Relaxed structures from a DFT study of S on O's site in ZrO2 (P42/nmc)

They can include metastable forms and reference structures, such as a clean host or a free molecule. Learned potentials proposed many of the starting structures, and made any amorphous part.

A periodic cell (O95SZr48, charge +1, atomic moments summing to 0.8 μB), relaxed in r2SCAN:
144
Lattice="0 -7.2017 10.4544 7.2017 -10.8025 0 7.2017 10.8025 0" pbc="T T T"
O 4.54 0.92 0.227
O 11.685 0.893 0.218
O 8.106 4.48 0.234
O 4.47 -6.281 0.256
O 8.128 -6.225 0.281
O 4.551 -2.738 0.269
O 8.102 -2.675 0.266
O 11.764 -2.664 0.266
S 0.933 0.861 0.253
O 8.101 0.899 0.256
O 4.458 4.474 0.259
O 8.105 8.049 0.281
Zr 4.478 -0.902 1.247
Zr 4.499 -4.508 1.317
Zr 11.692 -4.499 1.301
Zr 8.092 -4.416 1.322
Zr 8.08 -0.884 1.315
Zr 11.677 -0.869 1.292
Zr 4.489 2.681 1.293
Zr 8.097 2.694 1.302
Zr 11.71 2.703 1.26
Zr 8.1 6.219 1.301
Zr 8.097 -7.811 1.481
Zr 0.845 -1.207 1.552
O 2.686 -4.503 2.343
O 9.884 -4.512 2.342
O 6.282 -0.895 2.337
O 9.9 -0.895 2.344
O 6.282 2.686 2.334
O 9.902 2.688 2.313
O 6.302 6.292 2.324
O 6.286 -8.05 2.366
O 9.901 -8.049 2.395
O 6.305 -4.511 2.359
O 2.705 -0.989 2.351
O 13.443 -0.986 2.427
O 11.72 0.902 2.843
O 8.093 4.479 2.828
O 4.484 -6.289 2.866
O 8.094 -6.267 2.943
O 11.669 -2.766 2.884
O 4.508 -2.735 2.888
O 8.093 -2.686 2.863
O 4.458 0.892 2.851
O 8.09 0.898 2.868
O 4.505 4.533 2.87
O 8.085 -9.957 2.996
O 0.882 -2.765 2.969
Zr 2.687 -6.312 3.895
Zr 6.247 -6.285 3.949
Zr 6.293 -2.686 3.912
Zr 9.886 -2.694 3.916
Zr 6.276 0.894 3.894
Zr 9.905 0.9 3.894
Zr 6.303 4.494 3.897
Zr 6.289 -9.917 3.955
Zr 9.946 -6.297 3.951
Zr 2.742 -2.72 3.962
Zr 13.428 -2.723 3.976
Zr 2.683 0.889 3.951
O 6.286 -0.896 4.949
O 9.913 -0.897 4.946
O 6.281 2.693 4.944
O 9.908 2.694 4.915
O 6.302 -11.711 4.998
O 6.295 -8.103 4.971
O 9.884 -8.11 4.981
O 2.706 -4.524 4.965
O 6.282 -4.481 4.97
O 9.912 -4.487 4.967
O 13.479 -4.529 4.954
O 2.684 -0.909 4.976
O 8.093 4.493 5.418
O 4.504 -9.909 5.467
O 4.518 -6.304 5.458
O 8.091 -6.289 5.518
O 11.662 -6.313 5.465
O 0.895 -2.717 5.536
O 4.481 -2.691 5.486
O 8.101 -2.688 5.475
O 11.716 -2.695 5.481
O 4.481 0.892 5.481
O 8.094 0.902 5.479
O 8.092 -9.906 5.553
Zr 8.097 -11.713 6.548
Zr 4.545 -8.113 6.498
Zr 8.1 -8.097 6.543
Zr 11.666 -8.118 6.514
Zr 0.913 -4.528 6.518
Zr 4.531 -4.497 6.515
Zr 8.095 -4.485 6.526
Zr 11.656 -4.502 6.508
Zr 4.494 -0.896 6.546
Zr 8.1 -0.89 6.518
Zr 11.705 -0.893 6.538
Zr 8.078 2.712 6.495
O 2.717 -8.047 7.494
O 13.475 -4.545 7.533
O 6.299 -11.722 7.593
O 9.902 -11.728 7.587
O 6.312 -8.146 7.58
O 9.89 -8.132 7.589
O 2.735 -4.536 7.557
O 6.314 -4.466 7.575
O 9.876 -4.471 7.57
O 6.303 -0.87 7.562
O 9.896 -0.888 7.557
O 6.266 2.736 7.557
O 0.895 -6.298 7.99
O 4.591 -6.305 8.027
O 11.619 -6.29 8.038
O 8.101 -13.559 8.138
O 4.503 -9.919 8.076
O 8.107 -9.938 8.14
O 8.097 -6.308 8.11
O 4.502 -2.7 8.095
O 8.095 -2.667 8.092
O 11.694 -2.702 8.083
O 4.504 0.901 8.1
O 8.104 0.955 8.112
Zr 2.788 -6.355 8.954
Zr 13.415 -6.231 8.977
Zr 6.276 -13.471 9.136
Zr 2.721 -9.931 9.127
Zr 6.297 -9.905 9.148
Zr 9.904 -9.895 9.14
Zr 6.3 -2.704 9.127
Zr 9.895 -2.702 9.132
Zr 6.306 0.904 9.144
Zr 6.323 -6.298 9.168
Zr 9.873 -6.307 9.161
Zr 2.705 -2.692 9.151
O 6.189 -15.264 10.133
O 2.923 -8.14 10.068
O 6.319 -11.703 10.199
O 9.943 -11.679 10.188
O 6.308 -8.101 10.187
O 9.905 -8.105 10.199
O 13.571 -8.042 10.207
O 2.652 -4.549 10.187
O 6.311 -4.491 10.184
O 9.897 -4.503 10.171
O 6.282 -0.911 10.167
O 9.893 -0.905 10.177

A periodic cell (O95SZr48, charge +3, atomic moments summing to 0.8 μB), relaxed in r2SCAN:
144
Lattice="0 -7.2017 10.4544 7.2017 -10.8025 0 7.2017 10.8025 0" pbc="T T T"
O 4.521 -2.717 0.249
O 8.1 -2.66 0.231
O 4.528 0.904 0.21
O 11.675 0.891 0.209
O 8.095 7.981 0.247
O 4.485 -6.287 0.26
O 8.106 -6.192 0.254
O 11.739 -2.687 0.251
S 0.909 0.909 0.325
O 8.101 0.906 0.251
O 4.461 4.489 0.26
O 8.102 4.461 0.28
Zr 4.493 -4.501 1.308
Zr 11.709 -4.5 1.304
Zr 8.095 -4.376 1.316
Zr 4.487 -0.931 1.291
Zr 8.095 -0.892 1.321
Zr 11.704 -0.919 1.311
Zr 4.506 2.719 1.319
Zr 11.704 2.731 1.297
Zr 8.106 6.181 1.35
Zr 8.104 2.688 1.351
Zr 8.111 -7.731 1.513
Zr 0.882 -1.267 1.491
O 9.898 -4.497 2.345
O 6.292 -0.886 2.34
O 9.906 -0.886 2.344
O 6.303 6.299 2.349
O 6.292 -8.005 2.388
O 9.918 -8.002 2.413
O 2.699 -4.507 2.361
O 6.3 -4.495 2.353
O 2.697 -0.985 2.378
O 13.492 -0.984 2.408
O 6.294 2.68 2.36
O 9.908 2.683 2.351
O 8.101 -9.886 2.802
O 4.458 0.896 2.834
O 11.741 0.898 2.831
O 4.476 -6.294 2.871
O 0.894 -2.776 2.939
O 4.51 -2.702 2.866
O 8.096 -2.68 2.851
O 11.681 -2.713 2.865
O 8.1 0.89 2.861
O 4.536 4.521 2.873
O 8.103 4.484 2.937
O 8.105 -6.215 2.952
Zr 6.313 -9.887 3.911
Zr 6.293 -2.699 3.911
Zr 9.899 -2.698 3.91
Zr 2.686 0.921 3.914
Zr 6.282 0.874 3.89
Zr 9.92 0.878 3.889
Zr 2.718 -6.306 3.959
Zr 6.241 -6.276 3.956
Zr 9.97 -6.276 3.955
Zr 2.748 -2.686 3.959
Zr 13.443 -2.688 3.963
Zr 6.294 4.499 3.966
O 6.302 -11.667 4.976
O 6.273 -8.091 4.969
O 9.925 -8.087 4.978
O 2.666 -4.492 4.984
O 6.24 -4.479 4.982
O 9.954 -4.478 4.98
O 13.534 -4.49 4.978
O 2.697 -0.864 4.967
O 6.262 -0.919 4.956
O 9.931 -0.917 4.954
O 6.33 2.668 4.964
O 9.861 2.669 4.955
O 8.102 -9.877 5.444
O 4.484 -9.895 5.457
O 4.47 -6.301 5.458
O 8.095 -6.279 5.503
O 11.732 -6.299 5.459
O 4.442 -2.693 5.484
O 8.097 -2.705 5.461
O 11.752 -2.692 5.481
O 0.897 -2.642 5.493
O 8.096 0.83 5.451
O 4.507 0.908 5.463
O 8.095 4.497 5.669
Zr 8.096 -11.643 6.545
Zr 4.516 -8.111 6.508
Zr 8.103 -8.09 6.514
Zr 11.694 -8.111 6.514
Zr 4.505 -4.49 6.527
Zr 8.1 -4.484 6.527
Zr 11.69 -4.489 6.526
Zr 0.903 -4.406 6.486
Zr 4.494 -0.881 6.506
Zr 8.099 -0.946 6.546
Zr 11.701 -0.879 6.506
Zr 8.099 2.594 6.462
O 6.278 -11.696 7.581
O 9.919 -11.709 7.583
O 6.327 -8.199 7.557
O 9.876 -8.187 7.563
O 2.662 -7.863 7.554
O 2.663 -4.728 7.591
O 13.54 -4.735 7.572
O 6.329 -4.414 7.57
O 9.868 -4.412 7.569
O 6.28 -0.893 7.575
O 9.917 -0.908 7.571
O 6.336 2.927 7.579
O 4.711 -6.301 7.998
O 11.496 -6.294 8.001
O 8.098 -13.57 8.098
O 8.107 -9.972 8.094
O 4.448 -9.844 8.07
O 8.099 -6.307 8.073
O 4.449 -2.78 8.093
O 11.745 -2.773 8.086
O 8.093 -2.629 8.122
O 4.552 0.969 8.079
O 8.102 0.961 8.078
Zr 6.286 -9.888 9.113
Zr 9.912 -9.882 9.111
Zr 3.058 -6.325 9.093
Zr 13.149 -6.285 9.097
Zr 6.28 -2.722 9.124
Zr 9.918 -2.719 9.126
Zr 6.297 -13.466 9.166
Zr 2.698 -9.95 9.159
O 0.901 -6.298 9.168
Zr 6.393 -6.294 9.196
Zr 9.809 -6.303 9.191
Zr 2.693 -2.668 9.175
Zr 6.303 0.865 9.168
O 6.212 -15.281 10.191
O 6.293 -11.687 10.185
O 9.931 -11.675 10.179
O 2.789 -8.135 10.179
O 6.3 -8.095 10.185
O 9.905 -8.1 10.194
O 13.513 -8.085 10.237
O 2.699 -4.526 10.24
O 6.291 -4.5 10.202
O 9.909 -4.508 10.194
O 6.257 -0.925 10.177
O 9.92 -0.916 10.186

A periodic cell (O95SZr48, charge +6), relaxed in r2SCAN:
144
Lattice="0 -7.2017 10.4544 7.2017 -10.8025 0 7.2017 10.8025 0" pbc="T T T"
O 8.16 -6.015 0.111
O 11.628 0.9 0.08
O 8.149 7.806 0.136
O 4.569 -6.341 0.202
O 8.096 -2.672 0.177
O 11.779 -2.669 0.207
O 4.394 -2.629 0.247
O 4.369 0.902 0.215
O 8.132 0.896 0.192
O 4.414 4.423 0.232
O 8.088 4.465 0.239
O 8.103 -9.904 0.87
Zr 8.329 -7.693 1.146
Zr 11.725 -4.557 1.197
Zr 4.523 -4.451 1.194
Zr 1.128 -1.312 1.152
Zr 11.518 -0.922 1.179
Zr 11.513 2.714 1.181
Zr 4.508 -0.868 1.319
Zr 8.053 -0.888 1.266
Zr 4.513 2.668 1.332
Zr 8.053 2.663 1.285
Zr 8.108 -4.328 1.36
Zr 8.102 6.132 1.401
S 6.719 -9.901 1.564
O 2.772 -4.651 2.334
O 9.97 -4.352 2.319
O 6.296 -0.922 2.349
O 9.854 -0.873 2.317
O 9.851 2.678 2.328
O 9.866 -8.246 2.4
O 6.279 -4.472 2.381
O 2.664 -0.741 2.392
O 6.301 2.725 2.374
O 6.271 6.276 2.406
O 6.915 -11.099 2.54
O 6.925 -8.711 2.545
O 4.682 -6.633 2.828
O 8.103 -6.284 2.753
O 0.902 -2.716 2.774
O 4.455 -2.661 2.84
O 8.103 -2.671 2.845
O 11.885 -2.365 2.832
O 8.092 0.896 2.82
O 11.769 0.907 2.826
O 4.461 4.455 2.834
O 4.585 0.903 2.853
O 8.107 4.489 2.926
Zr 2.79 -6.327 3.903
Zr 9.917 -6.302 3.946
Zr 9.974 -2.669 3.886
Zr 6.282 -2.642 3.873
Zr 6.364 0.903 3.927
Zr 9.892 0.905 3.889
Zr 6.275 4.441 3.925
Zr 6.332 -6.157 3.988
Zr 13.524 -2.853 4.008
Zr 2.715 -2.724 3.962
Zr 2.883 0.886 4.002
Zr 6.11 -9.905 4.314
O 2.682 -4.511 4.95
O 9.898 -4.498 4.929
O 10.006 -0.878 4.931
O 10.007 2.687 4.942
O 6.256 -11.798 5.022
O 9.887 -8.096 4.99
O 6.261 -8.008 5.005
O 13.516 -4.582 5.036
O 6.336 -4.414 4.991
O 2.668 -0.926 4.982
O 6.295 -0.879 4.982
O 6.282 2.663 5.014
O 8.054 -9.909 5.296
O 8.097 -6.27 5.42
O 11.682 -6.322 5.425
O 4.518 -6.213 5.421
O 11.7 -2.779 5.428
O 0.884 -2.75 5.442
O 4.485 -2.685 5.442
O 8.175 -2.654 5.445
O 4.429 0.886 5.443
O 8.158 0.909 5.429
O 4.522 -9.903 5.556
O 8.134 4.458 5.578
Zr 8.11 -11.736 6.49
Zr 8.112 -8.08 6.493
Zr 11.701 -8.099 6.533
Zr 4.505 -8.006 6.527
Zr 11.69 -4.549 6.515
Zr 4.53 -4.448 6.523
Zr 8.123 -4.443 6.499
Zr 11.707 -0.998 6.55
Zr 4.536 -0.918 6.545
Zr 8.107 -0.889 6.504
Zr 0.915 -4.537 6.579
Zr 8.106 2.664 6.565
O 6.328 -11.734 7.588
O 9.904 -11.732 7.559
O 6.323 -8.139 7.567
O 9.894 -8.107 7.574
O 2.722 -8.019 7.573
O 2.754 -4.546 7.578
O 6.325 -4.483 7.582
O 9.904 -4.517 7.575
O 6.337 -0.868 7.588
O 9.889 -0.9 7.565
O 6.295 2.762 7.644
O 13.466 -4.555 7.651
O 8.107 -13.556 8.037
O 8.118 -9.926 7.986
O 4.576 -6.318 8.025
O 8.097 -6.326 8.026
O 11.663 -6.327 7.989
O 4.534 -2.675 8.05
O 11.715 -2.685 8.043
O 4.529 0.903 8.044
O 4.512 -9.917 8.079
O 8.109 -2.707 8.072
O 8.109 0.954 8.053
O 0.903 -6.252 8.308
Zr 13.406 -6.299 9.036
Zr 6.313 -13.448 9.13
Zr 2.738 -9.987 9.076
Zr 6.322 -9.868 9.073
Zr 9.912 -9.91 9.061
Zr 2.821 -6.3 9.055
Zr 6.359 -6.308 9.108
Zr 9.886 -6.309 9.087
Zr 6.323 -2.751 9.124
Zr 9.917 -2.698 9.094
Zr 2.724 -2.623 9.068
Zr 6.313 0.842 9.142
O 10.046 -11.646 10.137
O 10.043 -0.963 10.148
O 6.202 -11.64 10.18
O 2.539 -8.118 10.161
O 6.272 -8.077 10.196
O 9.928 -8.129 10.183
O 2.547 -4.481 10.167
O 6.275 -4.543 10.216
O 9.921 -4.487 10.191
O 6.2 -0.97 10.187
O 6.494 -15.292 10.344
O 13.702 -8.11 10.338

A periodic cell (O95SZr48, charge +5, atomic moments summing to 0.7 μB), relaxed in r2SCAN:
144
Lattice="0 -7.2017 10.4544 7.2017 -10.8025 0 7.2017 10.8025 0" pbc="T T T"
O 8.122 -6.076 0.147
O 11.593 0.898 0.055
O 4.519 -6.281 0.208
O 8.099 -2.671 0.193
O 11.729 -2.729 0.201
O 4.371 0.901 0.207
O 8.142 0.896 0.195
O 4.377 4.399 0.226
O 8.095 4.464 0.237
O 8.111 7.864 0.165
O 4.355 -2.606 0.259
O 7.756 -9.905 0.719
Zr 11.576 -0.936 1.149
Zr 8.263 -7.784 1.167
Zr 11.723 -4.586 1.197
Zr 4.518 -4.421 1.207
Zr 1.059 -1.225 1.169
Zr 11.573 2.726 1.152
Zr 8.112 -4.353 1.339
Zr 4.513 -0.855 1.335
Zr 8.088 -0.889 1.274
Zr 4.52 2.656 1.336
Zr 8.091 2.666 1.287
Zr 8.117 6.153 1.37
S 6.415 -9.902 1.616
O 2.778 -4.631 2.341
O 9.974 -4.379 2.32
O 9.886 -0.866 2.316
O 9.883 2.661 2.322
O 9.849 -8.293 2.366
O 6.277 -4.455 2.379
O 6.31 -0.921 2.35
O 2.638 -0.677 2.357
O 6.316 2.718 2.355
O 6.278 6.258 2.379
O 6.94 -11.093 2.653
O 6.965 -8.735 2.666
O 4.698 -6.632 2.829
O 8.099 -6.304 2.76
O 0.905 -2.702 2.779
O 8.121 -2.676 2.846
O 4.45 -2.628 2.845
O 11.896 -2.387 2.824
O 8.109 0.893 2.822
O 4.46 4.431 2.824
O 4.59 0.901 2.854
O 11.797 0.902 2.896
O 8.126 4.48 2.91
Zr 2.809 -6.347 3.888
Zr 9.91 -6.293 3.935
Zr 6.296 -2.654 3.872
Zr 9.991 -2.661 3.872
Zr 6.377 0.892 3.917
Zr 9.913 0.898 3.884
Zr 6.293 4.442 3.902
Zr 6.344 -6.192 3.993
Zr 13.539 -2.828 3.998
Zr 2.705 -2.747 3.965
Zr 2.869 0.884 3.994
Zr 6.177 -9.912 4.365
O 2.69 -4.529 4.943
O 9.896 -4.494 4.916
O 10.003 -0.883 4.938
O 10.003 2.678 4.944
O 9.888 -8.092 4.97
O 13.524 -4.571 4.999
O 6.337 -4.436 4.981
O 2.674 -0.935 4.967
O 6.292 -0.882 4.972
O 6.282 2.659 4.986
O 6.269 -11.821 5.077
O 6.27 -8.001 5.07
O 8.082 -9.913 5.356
O 8.119 -6.27 5.427
O 11.69 -6.318 5.414
O 4.509 -6.23 5.424
O 0.909 -2.757 5.448
O 11.694 -2.777 5.428
O 4.491 -2.7 5.442
O 8.159 -2.659 5.441
O 4.424 0.882 5.438
O 8.155 0.9 5.425
O 4.539 -9.91 5.583
O 8.116 4.452 5.551
Zr 8.113 -11.756 6.521
Zr 8.125 -8.069 6.518
Zr 11.711 -8.096 6.516
Zr 4.514 -8.023 6.544
Zr 11.697 -4.553 6.506
Zr 4.532 -4.461 6.517
Zr 8.132 -4.444 6.496
Zr 4.529 -0.927 6.532
Zr 8.11 -0.895 6.505
Zr 8.102 2.659 6.544
Zr 0.909 -4.553 6.564
Zr 11.705 -1.001 6.557
O 6.321 -11.691 7.607
O 9.913 -11.745 7.564
O 6.332 -8.144 7.598
O 9.912 -8.1 7.568
O 2.71 -8.023 7.569
O 13.476 -4.554 7.603
O 2.747 -4.544 7.572
O 6.33 -4.484 7.572
O 9.912 -4.526 7.562
O 6.33 -0.91 7.571
O 9.89 -0.888 7.573
O 6.302 2.765 7.599
O 8.093 -13.534 8.04
O 8.132 -9.92 8.014
O 4.582 -6.319 8.024
O 8.098 -6.331 8.03
O 11.685 -6.324 7.984
O 11.712 -2.68 8.045
O 4.528 0.89 8.034
O 8.096 0.936 8.045
O 4.499 -9.886 8.114
O 4.519 -2.699 8.059
O 8.118 -2.714 8.07
O 0.901 -6.25 8.27
Zr 2.82 -6.302 9.038
Zr 13.432 -6.3 9.046
Zr 6.302 -13.429 9.139
Zr 2.709 -9.954 9.091
Zr 6.33 -9.858 9.079
Zr 9.926 -9.924 9.078
Zr 6.366 -6.316 9.12
Zr 9.909 -6.309 9.082
Zr 6.322 -2.765 9.105
Zr 2.705 -2.658 9.082
Zr 9.918 -2.682 9.109
Zr 6.303 0.821 9.134
O 9.981 -11.679 10.146
O 6.21 -11.622 10.2
O 13.601 -8.184 10.243
O 2.468 -8.071 10.154
O 6.27 -8.075 10.215
O 9.931 -8.138 10.173
O 2.479 -4.531 10.16
O 6.273 -4.544 10.209
O 9.928 -4.479 10.176
O 6.205 -0.991 10.18
O 9.977 -0.931 10.162
O 6.392 -15.223 10.253

A periodic cell (O39SZr20, charge +2), relaxed in r2SCAN:
60
Lattice="3.6008 7.2017 -5.2272 3.6008 7.2017 5.2272 7.2017 -3.6008 -5.2272" pbc="T T T"
O 9.881 2.589 -7.992
O 8.196 4.535 -7.708
Zr 6.43 4.481 -6.581
Zr 9.968 4.599 -6.512
O 6.523 6.28 -5.616
O 6.351 2.683 -5.482
O 9.97 2.775 -5.475
O 9.96 6.4 -5.506
O 13.715 10.056 -5.379
O 8.181 4.516 -5.071
O 8.128 8.219 -5.089
O 4.565 4.474 -4.963
O 8.229 0.929 -4.946
O 11.803 8.217 -4.948
Zr 8.118 2.777 -3.969
Zr 8.085 6.38 -4.046
Zr 11.756 10.007 -3.976
Zr 4.527 2.644 -3.936
Zr 11.781 6.346 -3.941
Zr 8.2 9.869 -3.84
Zr 4.489 6.083 -3.734
Zr 8.206 -0.63 -3.61
O 9.9 6.257 -2.97
O 6.337 -0.845 -2.866
O 6.335 2.708 -2.865
O 6.331 6.341 -2.922
O 9.98 9.938 -2.853
O 2.777 2.694 -2.763
O 9.888 2.74 -2.847
O 6.416 10.009 -2.709
O 4.622 0.903 -2.495
O 8.053 4.537 -2.534
O 8.118 8.112 -2.443
O 8.164 0.971 -2.268
O 4.523 4.501 -2.313
O 11.68 7.984 -2.334
O 4.533 8.162 -2.348
O 8.206 11.836 -2.346
Zr 2.813 0.733 -1.626
Zr 9.868 4.605 -1.588
Zr 6.382 4.501 -1.377
Zr 9.885 8.111 -1.356
Zr 6.318 1.005 -1.271
Zr 2.648 4.59 -1.301
Zr 6.289 8.121 -1.267
Zr 6.444 11.788 -1.235
O 9.736 6.375 -0.375
O 6.115 6.225 -0.33
O 6.311 2.79 -0.206
O 6.305 9.964 -0.181
O 2.143 2.16 -0.052
S 0.906 0.965 0.106
O 8.122 4.51 0.095
O 7.997 8.11 0.191
O 4.533 8.153 0.193
O 4.104 4.312 0.297
Zr 4.47 6.285 1.228
Zr 8.233 6.284 1.209
O 6.378 6.337 2.213
O 4.54 8.086 2.659

A periodic cell (O39SZr20, charge +6), relaxed in HSE06:
60
Lattice="3.6008 7.2017 -5.2272 3.6008 7.2017 5.2272 7.2017 -3.6008 -5.2272" pbc="T T T"
S 10.244 4.492 -8.826
O 10.466 3.299 -7.88
O 10.498 5.668 -7.849
O 8.169 4.49 -7.628
Zr 6.291 4.437 -6.618
Zr 9.714 4.518 -6.076
O 6.229 6.3 -5.452
O 6.348 2.656 -5.43
O 9.928 2.663 -5.353
O 6.418 -0.888 -5.308
O 9.819 6.401 -5.325
O 13.62 9.891 -5.297
O 4.559 4.321 -5.165
O 8.168 1.035 -5.127
O 11.697 8.114 -5.079
O 8.036 8.168 -5.08
O 8.031 4.546 -4.954
O 4.41 8.099 -4.34
Zr 4.739 5.962 -4.06
Zr 8.314 -0.568 -4.011
Zr 4.546 2.623 -3.97
Zr 11.544 9.89 -4.04
Zr 8.001 2.753 -3.855
Zr 11.803 6.306 -3.908
Zr 8.087 9.908 -3.884
Zr 8.14 6.442 -3.839
O 2.81 2.529 -2.81
O 6.245 2.756 -2.75
O 9.995 6.326 -2.756
O 6.254 6.468 -2.753
O 6.284 9.79 -2.759
O 9.893 9.934 -2.817
O 9.808 2.758 -2.747
O 4.712 0.594 -2.507
O 8.037 0.877 -2.484
O 4.433 4.555 -2.523
O 8.048 4.622 -2.453
O 11.908 8.267 -2.498
O 8.036 11.718 -2.461
O 8.207 8.106 -2.425
Zr 2.882 0.802 -1.458
Zr 9.817 4.532 -1.425
Zr 6.264 4.556 -1.31
Zr 10.052 8.098 -1.319
Zr 6.297 11.72 -1.266
Zr 6.316 0.974 -1.203
Zr 2.765 4.423 -1.236
Zr 6.502 8.14 -1.243
O 2.59 2.662 -0.211
O 6.299 2.702 -0.151
O 6.269 6.338 -0.167
O 6.277 9.909 -0.172
O 7.978 4.486 0.063
O 8.08 8.071 0.12
O 4.495 4.465 0.167
O 4.422 8.139 0.23
Zr 7.905 6.257 1.164
Zr 4.41 6.274 1.355
O 6.275 6.265 2.388
O 4.519 8.044 3.017

A periodic cell (O39SZr20, charge +5, net moment 1 μB), relaxed in HSE06:
60
Lattice="3.6008 7.2017 -5.2272 3.6008 7.2017 5.2272 7.2017 -3.6008 -5.2272" pbc="T T T"
S 9.961 4.501 -8.784
O 10.47 3.316 -7.797
O 10.56 5.656 -7.732
O 8.221 4.498 -7.577
Zr 6.299 4.457 -6.597
Zr 9.777 4.513 -6.047
O 6.365 2.664 -5.444
O 6.206 6.332 -5.448
O 13.571 9.812 -5.367
O 9.929 2.638 -5.314
O 9.813 6.401 -5.287
O 8.166 0.998 -5.097
O 4.593 4.361 -5.138
O 11.69 8.081 -5.073
O 8.047 8.169 -5.083
O 8.043 4.546 -4.945
O 4.115 8.1 -4.473
Zr 11.615 9.895 -4.058
Zr 8.272 -0.658 -4.007
Zr 4.562 2.665 -3.977
Zr 4.685 6.04 -4.042
Zr 8.03 2.733 -3.869
Zr 11.813 6.317 -3.901
Zr 8.126 9.894 -3.882
Zr 8.15 6.425 -3.834
O 2.826 2.526 -2.83
O 6.264 2.766 -2.772
O 9.822 2.781 -2.761
O 10.022 6.31 -2.766
O 6.239 6.518 -2.786
O 6.283 9.736 -2.808
O 9.918 9.972 -2.83
O 4.734 0.593 -2.504
O 8.055 0.87 -2.489
O 4.43 4.575 -2.512
O 11.922 8.254 -2.488
O 8.034 11.705 -2.45
O 8.059 4.652 -2.441
O 8.232 8.102 -2.424
Zr 2.903 0.8 -1.464
Zr 9.852 4.539 -1.403
Zr 6.283 4.543 -1.314
Zr 6.505 8.14 -1.253
Zr 10.07 8.116 -1.338
Zr 6.279 11.71 -1.289
Zr 6.336 0.943 -1.2
Zr 2.767 4.422 -1.211
O 2.549 2.626 -0.239
O 6.322 2.691 -0.179
O 6.274 6.336 -0.194
O 9.956 6.389 -0.156
O 6.283 9.922 -0.203
O 7.97 4.494 0.048
O 8.057 8.114 0.127
O 4.497 4.443 0.177
O 4.444 8.131 0.267
Zr 7.962 6.284 1.14
Zr 4.436 6.259 1.374
O 6.298 6.241 2.384
O 4.54 8.026 3.033

A periodic cell (O39SZr20, charge +4), relaxed in HSE06:
60
Lattice="3.6008 7.2017 -5.2272 3.6008 7.2017 5.2272 7.2017 -3.6008 -5.2272" pbc="T T T"
S 10.703 4.798 -8.874
O 9.887 2.348 -8.162
O 8.155 4.522 -7.591
Zr 6.278 4.492 -6.566
Zr 9.761 4.551 -6.222
O 6.301 2.683 -5.474
O 9.949 2.738 -5.468
O 9.939 6.411 -5.497
O 13.813 9.975 -5.52
O 6.091 6.396 -5.443
O 8.177 1.149 -5.159
O 4.525 4.323 -5.055
O 8.091 8.174 -5.06
O 8.03 4.612 -4.991
O 11.786 8.191 -5.047
Zr 8.376 -0.433 -4.049
Zr 4.57 2.544 -3.975
Zr 8.03 2.833 -3.899
Zr 4.546 5.913 -3.909
Zr 11.76 6.327 -3.92
Zr 8.056 6.451 -3.901
Zr 8.172 9.926 -3.886
Zr 11.744 9.935 -3.91
O 6.472 -1.07 -3.029
O 2.814 2.608 -2.898
O 9.86 2.777 -2.889
O 9.855 6.227 -2.935
O 6.33 9.829 -2.856
O 6.295 2.635 -2.825
O 6.279 6.381 -2.823
O 9.962 9.928 -2.838
O 4.645 0.704 -2.46
O 8.142 0.938 -2.446
O 4.587 4.45 -2.421
O 8.018 4.504 -2.42
O 11.689 7.935 -2.431
O 8.154 8.111 -2.413
O 8.093 11.703 -2.403
O 4.282 7.884 -2.338
Zr 9.845 4.523 -1.476
Zr 2.831 0.88 -1.437
Zr 2.718 4.517 -1.393
Zr 6.311 4.532 -1.281
Zr 6.395 8.117 -1.3
Zr 9.977 8.067 -1.347
Zr 6.339 11.739 -1.274
Zr 6.376 1.039 -1.238
O 2.519 2.635 -0.298
O 10.196 6.255 -0.312
O 6.274 9.879 -0.275
O 6.317 2.757 -0.19
O 6.286 6.289 -0.2
O 8.099 8.003 0.143
O 4.402 4.468 0.215
O 8.159 4.505 0.183
O 4.465 8.117 0.279
Zr 4.431 6.292 1.285
Zr 7.937 6.257 1.272
O 6.273 6.278 2.377
O 4.54 8.129 2.969

A periodic cell (O39SZr20, charge +3, net moment 1 μB), relaxed in HSE06:
60
Lattice="3.6008 7.2017 -5.2272 3.6008 7.2017 5.2272 7.2017 -3.6008 -5.2272" pbc="T T T"
O 9.806 2.6 -7.989
O 8.126 4.578 -7.684
Zr 6.363 4.487 -6.568
Zr 9.927 4.521 -6.518
O 6.482 6.266 -5.562
O 6.299 2.699 -5.522
O 9.948 2.673 -5.475
O 9.995 6.343 -5.537
O 13.557 9.981 -5.383
O 8.185 4.5 -5.061
O 8.162 8.107 -5.08
O 8.106 0.974 -4.987
O 4.497 4.434 -4.989
O 11.74 8.181 -4.999
Zr 8.036 6.288 -3.974
Zr 11.692 6.39 -4.011
Zr 4.483 2.592 -3.945
Zr 8.121 2.81 -3.938
Zr 8.114 9.855 -3.936
Zr 11.685 9.953 -3.937
Zr 8.204 -0.556 -3.704
Zr 4.385 5.961 -3.699
O 6.382 -0.832 -2.894
O 2.635 2.432 -2.877
O 6.301 2.705 -2.913
O 9.97 2.965 -2.868
O 9.908 6.065 -2.945
O 6.217 6.225 -2.904
O 9.901 9.9 -2.881
O 6.388 10 -2.769
O 4.691 0.893 -2.5
O 7.919 4.511 -2.495
O 8.074 8.021 -2.458
O 8.23 1.052 -2.35
O 4.368 4.349 -2.353
O 11.639 7.967 -2.374
O 4.499 8.096 -2.375
O 8.165 11.832 -2.378
Zr 3.052 0.851 -1.404
Zr 9.556 4.552 -1.396
Zr 6.412 0.944 -1.31
Zr 6.191 4.458 -1.316
Zr 6.272 8.086 -1.293
Zr 9.839 8.113 -1.341
Zr 2.556 4.474 -1.24
Zr 6.443 11.734 -1.245
O 6.304 2.702 -0.256
O 6.208 6.26 -0.316
O 9.742 6.337 -0.321
O 6.259 9.933 -0.253
O 2.65 2.623 -0.163
O 8.044 4.501 0.148
O 4.464 4.423 0.226
O 8.019 8.099 0.162
S 0.912 0.898 0.284
O 4.501 8.103 0.35
Zr 4.511 6.213 1.213
Zr 8.165 6.315 1.256
O 6.295 6.541 2.277
O 4.504 8.101 3.926
